Tetragonal Ba3Hf3Al2As2 from first principles

This crystal was derived from Ba3Hf3Al2N2 (P-4m2; itself made from La3AlN by substitution) by replacing N by As.

How was it computed?
The geometry is from PBE (VASP, 520 eV cutoff) under symmetry constraints. Values from the machine-learned potential SevenNet-l3i5 follow a separate relaxation.

Computing times, on virtual CPUs of a shared server
Method | k-points | One run
PBE (VASP) | 7×7×3 | 5.5 min on 2 CPUs
r2SCAN+rVV10 (VASP) | 7×7×3 | 57 min on 2 CPUs
SevenNet-l3i5 | n/a | under 1 s on 1 CPU
One run is the wall time to compute the 10-atom cell from scratch, at fixed geometry with those k-points, plus any analysis of its bands, orbitals and charges, which differs between methods.

An atom moved by 1.3 Å as the cell relaxed, so its bonds may not be those that it was built with. The cell's proportions changed by 62% as it relaxed. A machine-learned potential finds that this structure, once disturbed, distorts and gains at least 348 meV per atom.

Where are the atoms?
The crystal is tetragonal (P-4m2). Its primitive cell in JSON:
{"lattice_angstrom": [[4.7351, 0.0, 0.0], [0.0, 4.7351, 0.0], [0.0, 0.0, 16.3391]], "species": ["As", "As", "Al", "Al", "Ba", "Ba", "Ba", "Hf", "Hf", "Hf"], "fractional": [[0.5, 0.5, 0.3255], [0.5, 0.5, 0.6745], [0.0, 0.0, 0.0], [0.0, 0.0, 0.5], [0.0, 0.5, 0.1986], [0.5, 0.5, 0.0], [0.5, 0.0, 0.8014], [0.5, 0.0, 0.3859], [0.0, 0.5, 0.6141], [0.5, 0.5, 0.5]]}

What does the calculation predict?
Method | Formation energy (eV/atom) | Volume per atom (Å³)
PBE | 0.071 | 36.63
SevenNet-l3i5 | 0.012 | 37.70

It has no band gap in PBE.

What is known of its stability?
At 0 K, SevenNet-l3i5 finds it unstable, with imaginary vibration at the zone centre (down to 62i cm⁻¹). In PBE it is unstable against its elements.